Relaxed structures: C

In pure C, one C atom in 48 (site 1 of 2) was replaced by Li or P. All runs used one cell of 48 atoms, in which the atoms and the lattice relaxed.

Li substituting for C (site 1 of 2) in C (P63/mmc), 1 in 48, spin-polarized, relaxed in rVV10:
{"group": "R3", "cell": {"a": 8.573, "c": 20.687}, "sites": [["C", "3a", 0, 0, 0.0838], ["C", "3a", 0, 0, 0.2553], ["C", "3a", 0, 0, 0.4181], ["C", "3a", 0, 0, 0.5881], ["C", "3a", 0, 0, 0.7456], ["C", "9b", 0, 0.5008, 0.9214], ["C", "9b", 0, 0.6658, 0.9209], ["C", "9b", 0, 0.1744, 0.9171], ["C", "9b", 0, 0.3336, 0.7498], ["C", "9b", 0, 0.5001, 0.7506], ["C", "9b", 0.0001, 0.8335, 0.0837], ["C", "9b", 0.0002, 0.4996, 0.5878], ["C", "9b", 0.0004, 0.5001, 0.083], ["C", "9b", 0.0005, 0.1664, 0.2553], ["C", "9b", 0.1661, 0.6667, 0.4146], ["C", "9b", 0.1663, 0.3335, 0.5875], ["C", "9b", 0.1664, 0.0005, 0.5883], ["C", "9b", 0.1666, 0.1666, 0.4176], ["C", "9b", 0.1669, 0.3338, 0.7493], ["Li", "3a", 0, 0, 0.8477]]}

P substituting for C (site 1 of 2) in C (P63/mmc), 1 in 48, spin-polarized, relaxed in rVV10:
48
Lattice="4.9786 0.0047 6.8655 -2.4845 4.3133 6.865 -2.4844 -4.3039 6.8595" pbc="T T T"
P -0.008 0.016 1.061
C -1.24 -2.16 5.114
C 0.004 -1.442 5.13
C 0.003 -0.006 5.132
C 2.489 -0.006 5.117
C -1.241 0.711 5.132
C 1.246 0.712 5.132
C -1.241 2.147 5.118
C -2.493 -2.695 8.495
C 3.591 -0.775 8.503
C -1.114 3.533 8.505
C -0.003 -2.85 8.618
C -1.232 -2.081 8.611
C 2.428 0.01 8.615
C -2.493 1.454 8.622
C 2.48 1.458 8.621
C -1.213 2.134 8.617
C 1.224 -2.142 8.673
C -1.243 -0.667 8.693
C 1.209 -0.707 8.694
C -2.493 0.037 8.673
C -0.006 0.021 8.72
C 0.017 1.436 8.697
C 1.253 2.166 8.676
C 1.247 -3.59 11.955
C -1.238 -2.156 12.002
C 1.249 -2.155 11.988
C -2.481 -1.438 11.991
C 0.006 -1.437 12.011
C 2.494 -1.438 11.995
C -2.48 -0.001 11.987
C 0.006 -0.002 12.023
C 2.494 -0.002 12.007
C -3.721 0.719 11.955
C -1.237 0.717 12.012
C 1.25 0.716 12.014
C -1.237 2.153 12.005
C 1.249 2.151 11.991
C 0.006 2.87 11.994
C 2.494 2.867 11.961
C 1.225 -2.076 15.473
C -2.436 0.014 15.476
C 1.205 2.139 15.479
C -1.217 -0.703 15.553
C 1.235 -0.663 15.553
C -0.002 0.025 15.578
C -0.025 1.441 15.556
C 0.01 0.003 18.806
